Relaxed structures: Ga3AlAs2Sb2

One point defect at a time was put into Ga3AlAs2Sb2: Ga vacancy (next to 1 As and 3 Sb); Sb vacancy (site 2 of 2). The perfect cell has 32 atoms. Its lattice was held, and the atoms relaxed.

A neutral Ga vacancy (next to 1 As and 3 Sb) in Ga3AlAs2Sb2 (P3m1), 32-atom cell, relaxed in LDA (GPAW):
{"group": "P3m1", "cell": {"a": 8.239, "c": 13.573}, "sites": [["Al", "1c", "2/3", "1/3", 0.7545], ["Al", "3d", 0.1612, 0.3225, 0.7548], ["As", "1a", 0, 0, 0.8223], ["As", "1c", "2/3", "1/3", 0.5707], ["As", "3d", 0.0019, 0.5009, 0.8066], ["As", "3d", 0.1666, 0.3332, 0.5715], ["Ga", "1a", 0, 0, 0.516], ["Ga", "1c", "2/3", "1/3", 0.2472], ["Ga", "3d", 0.0006, 0.5003, 0.5138], ["Ga", "3d", 0.0091, 0.5046, 0.9881], ["Ga", "3d", 0.1652, 0.3303, 0.2405], ["Sb", "1a", 0, 0, 0.3223], ["Sb", "1c", "2/3", "1/3", 0.0555], ["Sb", "3d", 0.003, 0.5015, 0.3182], ["Sb", "3d", 0.1426, 0.2852, 0.0488]]}

A neutral Sb vacancy (site 2 of 2) in Ga3AlAs2Sb2 (P3m1), 32-atom cell, relaxed in LDA (GPAW):
{"group": "P3m1", "cell": {"a": 8.239, "c": 13.573}, "sites": [["Al", "1c", "2/3", "1/3", 0.7497], ["Al", "3d", 0.1684, 0.3367, 0.7483], ["As", "1a", 0, 0, 0.7986], ["As", "1c", "2/3", "1/3", 0.5682], ["As", "3d", 0.1713, 0.3426, 0.5651], ["As", "3d", 0.5001, 0.0003, 0.8061], ["Ga", "1a", 0, 0, 0.547], ["Ga", "1a", 0, 0, 0.9794], ["Ga", "1c", "2/3", "1/3", 0.2576], ["Ga", "3d", 0.0008, 0.5004, 0.9883], ["Ga", "3d", 0.1296, 0.2593, 0.2588], ["Ga", "3d", 0.504, 0.0081, 0.5014], ["Sb", "1c", "2/3", "1/3", 0.0616], ["Sb", "3d", 0.015, 0.5075, 0.3093], ["Sb", "3d", 0.1641, 0.3282, 0.0623]]}
